Relaxed structures: Ge3SiC4

In Ge3SiC4, one C atom in 16 (site 3 of 3) was replaced by P or Sn. All runs used one cell of 32 atoms, in which the atoms and the lattice relaxed.

Ge3SiC4 (Cm), relaxed in r2SCAN (VASP):
{"group": "Cm", "cell": {"a": 6.508, "b": 6.513, "c": 5.495, "beta": 124.97}, "sites": [["C", "2a", 0.2731, 0.5, 0.4676], ["C", "2a", 0.3393, 0.5, 0.2293], ["C", "4b", 0.2603, 0.2937, 0.0235], ["Ge", "2a", 0.3983, 0, 0.2433], ["Ge", "4b", 0.3883, 0.2729, 0.7697], ["Si", "2a", 0.1921, 0, 0.4734]]}

P substituting for C (site 3 of 3) in Ge3SiC4 (Cm), 1 in 16, relaxed in r2SCAN (VASP):
32
Lattice="-6.5565 0 -0.0687 3.2293 6.6911 -4.4813 3.2293 -6.6911 -4.4813" pbc="T T T"
Ge 1.581 0 -8.103
C 4.813 0 -8.111
Si -0.361 0 -6.88
P 3.462 0 -6.842
Ge -0.023 -4.854 -5.588
Ge -0.023 4.854 -5.588
Ge -0.065 -1.832 -5.534
Ge -0.065 1.832 -5.534
Ge 3.188 -1.697 -5.311
Ge 3.188 1.697 -5.311
C 1.639 -5.325 -4.467
C -1.698 -4.696 -4.464
C -1.698 4.696 -4.464
C 1.639 5.325 -4.467
C -1.691 -2.055 -4.368
C -1.691 2.055 -4.368
C 1.517 -1.349 -4.337
C 1.517 1.349 -4.337
C -1.829 -3.396 -3.484
Ge -1.498 0 -3.453
C -1.829 3.396 -3.484
Ge 1.785 -3.446 -3.4
C 1.415 0 -3.441
Ge 1.785 3.446 -3.4
C -3.035 -3.377 -2.425
Si -0.305 -3.371 -2.382
Si -3.591 0 -2.412
C 0.229 0 -2.397
C -3.035 3.377 -2.425
Si -0.305 3.371 -2.382
Ge 0.037 -1.53 -1.12
Ge 0.037 1.53 -1.12

P substituting for C (site 3 of 3) in Ge3SiC4 (Cm), 1 in 16, relaxed in PBEsol (GPAW):
32
Lattice="-6.5662 0 -0.0792 3.2267 6.6916 -4.4597 3.2267 -6.6916 -4.4597" pbc="T T T"
Ge 1.567 0 -8.081
C 4.801 0 -8.102
Si -0.397 0 -6.852
P 3.465 0 -6.813
Ge -0.023 -4.844 -5.567
Ge -0.023 4.844 -5.567
Ge -0.07 -1.841 -5.507
Ge -0.07 1.841 -5.507
Ge 3.187 -1.693 -5.265
Ge 3.187 1.693 -5.265
C 1.637 -5.342 -4.45
C 1.637 5.342 -4.45
C -1.706 -4.68 -4.445
C -1.706 4.68 -4.445
C -1.697 -2.073 -4.339
C 1.503 -1.329 -4.307
C 1.503 1.329 -4.307
C -1.697 2.073 -4.339
C -1.849 -3.402 -3.482
C -1.849 3.402 -3.482
Ge 1.789 -3.46 -3.393
Ge -1.506 0 -3.445
C 1.39 0 -3.437
Ge 1.789 3.46 -3.393
C -3.028 -3.382 -2.432
Si -0.318 -3.379 -2.377
Si -3.621 0 -2.41
C 0.234 0 -2.396
C -3.028 3.382 -2.432
Si -0.318 3.379 -2.377
Ge 0.047 -1.527 -1.118
Ge 0.047 1.527 -1.118

Sn substituting for C (site 3 of 3) in Ge3SiC4 (Cm), 1 in 16, relaxed in r2SCAN (VASP):
32
Lattice="-6.628 0 -0.0471 3.2809 6.6121 -4.6117 3.2809 -6.6121 -4.6117" pbc="T T T"
C 5.031 0 -8.505
Ge 1.57 0 -8.39
Si -0.327 0 -7.141
Sn 3.544 0 -6.978
Ge 0.007 -4.79 -5.761
Ge 0.007 4.79 -5.761
Ge -0.067 -1.79 -5.671
Ge -0.067 1.79 -5.671
Ge 3.201 -1.762 -5.291
Ge 3.201 1.762 -5.291
C 1.73 -5.244 -4.678
C 1.73 5.244 -4.678
C -1.714 -4.665 -4.635
C -1.714 4.665 -4.635
C -1.685 -2.051 -4.432
C 1.486 -1.392 -4.385
C 1.486 1.392 -4.385
C -1.685 2.051 -4.432
C -1.811 -3.407 -3.561
C -1.811 3.407 -3.561
Ge 1.808 -3.451 -3.472
Ge -1.516 0 -3.489
C 1.404 0 -3.504
Ge 1.808 3.451 -3.472
C -3.052 -3.366 -2.493
Si -3.642 0 -2.476
C 0.236 0 -2.454
C -3.052 3.366 -2.493
Si -0.286 -3.415 -2.436
Si -0.286 3.415 -2.436
Ge 0.054 -1.552 -1.221
Ge 0.054 1.552 -1.221

Sn substituting for C (site 3 of 3) in Ge3SiC4 (Cm), 1 in 16, relaxed in PBEsol (GPAW):
32
Lattice="-6.6343 0 -0.0622 3.2734 6.6077 -4.5833 3.2734 -6.6077 -4.5833" pbc="T T T"
C 5.032 0 -8.504
Ge 1.57 0 -8.366
Si -0.358 0 -7.113
Sn 3.556 0 -6.933
Ge 0.002 -4.773 -5.743
Ge 0.002 4.773 -5.743
Ge -0.092 -1.789 -5.63
Ge -0.092 1.789 -5.63
Ge 3.168 -1.758 -5.193
Ge 3.168 1.758 -5.193
C 1.725 -5.259 -4.668
C 1.725 5.259 -4.668
C -1.724 -4.646 -4.61
C -1.724 4.646 -4.61
C -1.699 -2.078 -4.389
C -1.699 2.078 -4.389
C 1.439 -1.341 -4.347
C 1.439 1.341 -4.347
C -1.83 -3.425 -3.556
C -1.83 3.425 -3.556
Ge 1.831 -3.498 -3.471
Ge -1.528 0 -3.49
C 1.358 0 -3.494
Ge 1.831 3.498 -3.471
C -3.032 -3.383 -2.494
Si -3.678 0 -2.485
C -3.032 3.383 -2.494
Si -0.284 -3.463 -2.443
C 0.226 0 -2.445
Si -0.284 3.463 -2.443
Ge 0.069 -1.565 -1.228
Ge 0.069 1.565 -1.228
